Relaxed structures: ZrOS

In ZrOS, every Zr atom was replaced by Mo, Sn or Pt. Each began in the structure of ZrOS, and the atoms and the lattice relaxed within its symmetry.

MoOS (P4/nmm), relaxed in PBEsol (VASP):
{"group": "P4/nmm", "origin": 2, "cell": {"a": 3.201, "c": 8.027}, "sites": [["Mo", "2c", 0.25, 0.25, 0.8359], ["O", "2a", 0.25, 0.75, 0], ["S", "2c", 0.25, 0.25, 0.3154]]}

SnOS (P4/nmm), unstable to distortion according to a learned potential, relaxed in PBEsol (VASP):
{"group": "P4/nmm", "origin": 2, "cell": {"a": 3.533, "c": 7.506}, "sites": [["O", "2a", 0.25, 0.75, 0], ["S", "2c", 0.25, 0.25, 0.3395], ["Sn", "2c", 0.25, 0.25, 0.8326]]}

PtOS (P4/nmm), unstable to distortion according to a learned potential, relaxed in PBEsol (VASP):
{"group": "P4/nmm", "origin": 2, "cell": {"a": 3.579, "c": 5.807}, "sites": [["O", "2a", 0.25, 0.75, 0], ["Pt", "2c", 0.25, 0.25, 0.7617], ["S", "2c", 0.25, 0.25, 0.3695]]}

PtOS (P4/nmm), held on the lattice of ZrOS, relaxed in PBEsol (VASP):
{"group": "P4/nmm", "origin": 2, "cell": {"a": 3.569, "c": 6.329}, "sites": [["O", "2a", 0.25, 0.75, 0], ["Pt", "2c", 0.25, 0.25, 0.763], ["S", "2c", 0.25, 0.25, 0.374]]}
